Relaxed structures: TiNiAl5

In TiNiAl5, a fraction x of the Ni atoms was replaced by Ag. Every composition used one cell of 21 atoms with 3 of these sites, and the atoms and the lattice relaxed.

TiNiAl5 (Cm), relaxed in r2SCAN:
{"group": "Cm", "cell": {"a": 4.929, "b": 2.845, "c": 15.182, "beta": 96.26}, "sites": [["Al", "2a", 0.1466, 0, 0.4413], ["Al", "2a", 0.2791, 0, 0.8342], ["Al", "2a", 0.365, 0.5, 0.5923], ["Al", "2a", 0.4295, 0, 0.2905], ["Al", "2a", 0.4955, 0.5, 0.9886], ["Ni", "2a", 0.0718, 0.5, 0.7121], ["Ti", "2a", 0.2125, 0.5, 0.1409]]}

TiNiAl5 (Cm), relaxed in PBEsol:
{"group": "Cm", "cell": {"a": 4.933, "b": 2.848, "c": 15.154, "beta": 96.3}, "sites": [["Al", "2a", 0.0046, 0, 0.0109], ["Al", "2a", 0.0706, 0.5, 0.7105], ["Al", "2a", 0.1351, 0, 0.4069], ["Al", "2a", 0.221, 0.5, 0.1659], ["Al", "2a", 0.3529, 0.5, 0.5588], ["Ni", "2a", 0.4283, 0, 0.2876], ["Ti", "2a", 0.2875, 0, 0.8593]]}

Ti3Ni2AgAl15 (Cm), relaxed in PBEsol:
{"group": "Cm", "cell": {"a": 4.985, "b": 8.636, "c": 15.24, "beta": 96.32}, "sites": [["Ag", "2a", 0.4283, 0, 0.2867], ["Al", "2a", 0.0065, 0, 0.0078], ["Al", "2a", 0.071, 0.5, 0.7116], ["Al", "2a", 0.1197, 0, 0.413], ["Al", "2a", 0.2415, 0.5, 0.1601], ["Al", "2a", 0.3516, 0.5, 0.5617], ["Al", "4b", 0.0019, 0.3349, 0.0077], ["Al", "4b", 0.0705, 0.1668, 0.7111], ["Al", "4b", 0.1461, 0.3245, 0.4131], ["Al", "4b", 0.2082, 0.1778, 0.1602], ["Al", "4b", 0.3551, 0.1655, 0.5617], ["Ni", "4b", 0.4287, "1/3", 0.2884], ["Ti", "2a", 0.2867, 0, 0.8584], ["Ti", "4b", 0.2869, 0.3332, 0.8581]]}

Ti3Ni2AgAl15 (Cm), relaxed in r2SCAN+rVV10:
{"group": "Cm", "cell": {"a": 4.97, "b": 8.61, "c": 15.264, "beta": 96.29}, "sites": [["Ag", "2a", 0.0715, 0.5, 0.7131], ["Al", "2a", 0.1483, 0, 0.4384], ["Al", "2a", 0.259, 0, 0.8402], ["Al", "2a", 0.3794, 0.5, 0.5862], ["Al", "2a", 0.4294, 0, 0.2894], ["Al", "2a", 0.4937, 0.5, 0.9917], ["Al", "4b", 0.1451, 0.3344, 0.4384], ["Al", "4b", 0.2914, 0.3225, 0.8402], ["Al", "4b", 0.3539, 0.1752, 0.5862], ["Al", "4b", 0.4298, 0.3332, 0.2898], ["Al", "4b", 0.498, 0.1652, 0.9917], ["Ni", "4b", 0.0711, 0.1667, 0.7114], ["Ti", "2a", 0.2135, 0.5, 0.1417], ["Ti", "4b", 0.2133, 0.1668, 0.142]]}

Ti3Ni2AgAl15 (Cm), relaxed in HSE06:
{"group": "Cm", "cell": {"a": 5.014, "b": 8.686, "c": 15.255, "beta": 96.37}, "sites": [["Ag", "2a", 0.4279, 0, 0.2866], ["Al", "2a", 0.0068, 0, 0.0073], ["Al", "2a", 0.0715, 0.5, 0.712], ["Al", "2a", 0.1177, 0, 0.4127], ["Al", "2a", 0.2457, 0.5, 0.1605], ["Al", "2a", 0.3516, 0.5, 0.5616], ["Al", "4b", 0.0019, 0.3351, 0.0072], ["Al", "4b", 0.071, 0.1667, 0.7115], ["Al", "4b", 0.1467, 0.3236, 0.4127], ["Al", "4b", 0.2056, 0.18, 0.1606], ["Al", "4b", 0.3546, 0.1656, 0.5616], ["Ni", "4b", 0.4285, 0.3333, 0.2891], ["Ti", "2a", 0.2871, 0, 0.8582], ["Ti", "4b", 0.2875, 0.333, 0.8579]]}

Ti3Ni2AgAl15 (Cm), relaxed in HSEsol:
{"group": "Cm", "cell": {"a": 4.98, "b": 8.625, "c": 15.176, "beta": 96.36}, "sites": [["Ag", "2a", 0.4279, 0, 0.2867], ["Al", "2a", 0.0067, 0, 0.0072], ["Al", "2a", 0.0715, 0.5, 0.7123], ["Al", "2a", 0.1179, 0, 0.4122], ["Al", "2a", 0.2444, 0.5, 0.1608], ["Al", "2a", 0.3517, 0.5, 0.5615], ["Al", "4b", 0.0021, 0.3349, 0.0072], ["Al", "4b", 0.0711, 0.1667, 0.7118], ["Al", "4b", 0.1463, 0.3238, 0.4122], ["Al", "4b", 0.2063, 0.1794, 0.1609], ["Al", "4b", 0.3546, 0.1656, 0.5615], ["Ni", "4b", 0.4284, 0.3333, 0.2889], ["Ti", "2a", 0.2872, 0, 0.8583], ["Ti", "4b", 0.2875, 0.3331, 0.858]]}

Ti3NiAg2Al15 (Cm), relaxed in PBEsol:
{"group": "Cm", "cell": {"a": 5.022, "b": 8.701, "c": 15.385, "beta": 96.3}, "sites": [["Ag", "4b", 0.0711, 0.1667, 0.7126], ["Al", "2a", 0.001, 0, 0.9961], ["Al", "2a", 0.1429, 0, 0.435], ["Al", "2a", 0.2966, 0, 0.8465], ["Al", "2a", 0.3468, 0.5, 0.5798], ["Al", "2a", 0.4298, 0, 0.2881], ["Al", "4b", 0.1457, 0.3324, 0.435], ["Al", "4b", 0.2755, 0.3404, 0.8465], ["Al", "4b", 0.3666, 0.1601, 0.5798], ["Al", "4b", 0.4293, 0.3334, 0.2877], ["Al", "4b", 0.497, 0.168, 0.9961], ["Ni", "2a", 0.0702, 0.5, 0.7101], ["Ti", "2a", 0.2141, 0.5, 0.1432], ["Ti", "4b", 0.2143, 0.1666, 0.143]]}

Ti3NiAg2Al15 (Cm), relaxed in r2SCAN+rVV10:
{"group": "Cm", "cell": {"a": 5.008, "b": 8.677, "c": 15.419, "beta": 96.27}, "sites": [["Ag", "4b", 0.429, 0.3333, 0.2875], ["Al", "2a", 0.0701, 0.5, 0.7111], ["Al", "2a", 0.1532, 0, 0.4211], ["Al", "2a", 0.2038, 0.5, 0.153], ["Al", "2a", 0.3569, 0.5, 0.565], ["Al", "2a", 0.4994, 0.5, 0.0043], ["Al", "4b", 0.0029, 0.3322, 0.0044], ["Al", "4b", 0.0704, 0.1666, 0.7113], ["Al", "4b", 0.1339, 0.3397, 0.4211], ["Al", "4b", 0.2241, 0.1599, 0.153], ["Al", "4b", 0.3544, 0.1675, 0.565], ["Ni", "2a", 0.43, 0, 0.2904], ["Ti", "2a", 0.2857, 0, 0.8566], ["Ti", "4b", 0.2856, 0.3334, 0.8569]]}

Ti3NiAg2Al15 (Cm), relaxed in HSE06:
{"group": "Cm", "cell": {"a": 5.055, "b": 8.748, "c": 15.423, "beta": 96.35}, "sites": [["Ag", "4b", 0.0712, 0.1667, 0.7125], ["Al", "2a", 0.0009, 0, 0.9969], ["Al", "2a", 0.1426, 0, 0.4349], ["Al", "2a", 0.2984, 0, 0.847], ["Al", "2a", 0.3454, 0.5, 0.5793], ["Al", "2a", 0.4296, 0, 0.2876], ["Al", "4b", 0.1451, 0.3325, 0.4349], ["Al", "4b", 0.2755, 0.341, 0.847], ["Al", "4b", 0.367, 0.1595, 0.5793], ["Al", "4b", 0.429, 0.3335, 0.2873], ["Al", "4b", 0.4973, 0.1679, 0.9969], ["Ni", "2a", 0.0698, 0.5, 0.7084], ["Ti", "2a", 0.2142, 0.5, 0.1436], ["Ti", "4b", 0.2145, 0.1665, 0.1433]]}

Ti3NiAg2Al15 (Cm), relaxed in HSEsol:
{"group": "Cm", "cell": {"a": 5.02, "b": 8.687, "c": 15.336, "beta": 96.33}, "sites": [["Ag", "4b", 0.0714, 0.1667, 0.7125], ["Al", "2a", 0.0007, 0, 0.9969], ["Al", "2a", 0.1426, 0, 0.4351], ["Al", "2a", 0.298, 0, 0.8464], ["Al", "2a", 0.346, 0.5, 0.58], ["Al", "2a", 0.4293, 0, 0.2873], ["Al", "4b", 0.145, 0.3325, 0.4351], ["Al", "4b", 0.2756, 0.3408, 0.8465], ["Al", "4b", 0.3672, 0.1597, 0.58], ["Al", "4b", 0.4288, 0.3334, 0.287], ["Al", "4b", 0.4974, 0.1678, 0.9968], ["Ni", "2a", 0.0701, 0.5, 0.7088], ["Ti", "2a", 0.214, 0.5, 0.1434], ["Ti", "4b", 0.2143, 0.1665, 0.1431]]}

TiAgAl5 (Cm), relaxed in r2SCAN:
{"group": "Cm", "cell": {"a": 5.055, "b": 2.921, "c": 15.629, "beta": 96.22}, "sites": [["Ag", "2a", 0.4295, 0, 0.2881], ["Al", "2a", 0.0003, 0, 0.0001], ["Al", "2a", 0.0706, 0.5, 0.7125], ["Al", "2a", 0.143, 0, 0.4288], ["Al", "2a", 0.215, 0.5, 0.1459], ["Al", "2a", 0.3564, 0.5, 0.569], ["Ti", "2a", 0.2852, 0, 0.8557]]}

TiAgAl5 (Cm), relaxed in PBEsol:
{"group": "Cm", "cell": {"a": 5.056, "b": 2.922, "c": 15.559, "beta": 96.26}, "sites": [["Ag", "2a", 0.0706, 0.5, 0.7121], ["Al", "2a", 0.1437, 0, 0.4312], ["Al", "2a", 0.2842, 0, 0.8533], ["Al", "2a", 0.3576, 0.5, 0.5726], ["Al", "2a", 0.4292, 0, 0.2867], ["Al", "2a", 0.4999, 0.5, 0.0001], ["Ti", "2a", 0.2148, 0.5, 0.144]]}

TiAgAl5 (Cm), relaxed in r2SCAN+rVV10:
{"group": "Cm", "cell": {"a": 5.044, "b": 2.914, "c": 15.603, "beta": 96.22}, "sites": [["Ag", "2a", 0.0706, 0.5, 0.712], ["Al", "2a", 0.1436, 0, 0.4311], ["Al", "2a", 0.2849, 0, 0.854], ["Al", "2a", 0.3571, 0.5, 0.5715], ["Al", "2a", 0.4294, 0, 0.2875], ["Al", "2a", 0.4996, 0.5, 0.9998], ["Ti", "2a", 0.2148, 0.5, 0.1442]]}

TiAgAl5 (Cm), relaxed in HSE06:
{"group": "Cm", "cell": {"a": 5.09, "b": 2.941, "c": 15.614, "beta": 96.26}, "sites": [["Ag", "2a", 0.0703, 0.5, 0.7118], ["Al", "2a", 0.0004, 0, 0.0012], ["Al", "2a", 0.1435, 0, 0.4307], ["Al", "2a", 0.2845, 0, 0.8546], ["Al", "2a", 0.3571, 0.5, 0.5712], ["Al", "2a", 0.4291, 0, 0.2862], ["Ti", "2a", 0.2151, 0.5, 0.1444]]}

TiAgAl5 (Cm), relaxed in HSEsol:
{"group": "Cm", "cell": {"a": 5.054, "b": 2.92, "c": 15.519, "beta": 96.26}, "sites": [["Ag", "2a", 0.4296, 0, 0.2882], ["Al", "2a", 0.071, 0.5, 0.7141], ["Al", "2a", 0.1427, 0, 0.4279], ["Al", "2a", 0.2152, 0.5, 0.1462], ["Al", "2a", 0.3565, 0.5, 0.569], ["Al", "2a", 0.4999, 0.5, 0.9989], ["Ti", "2a", 0.2851, 0, 0.8558]]}
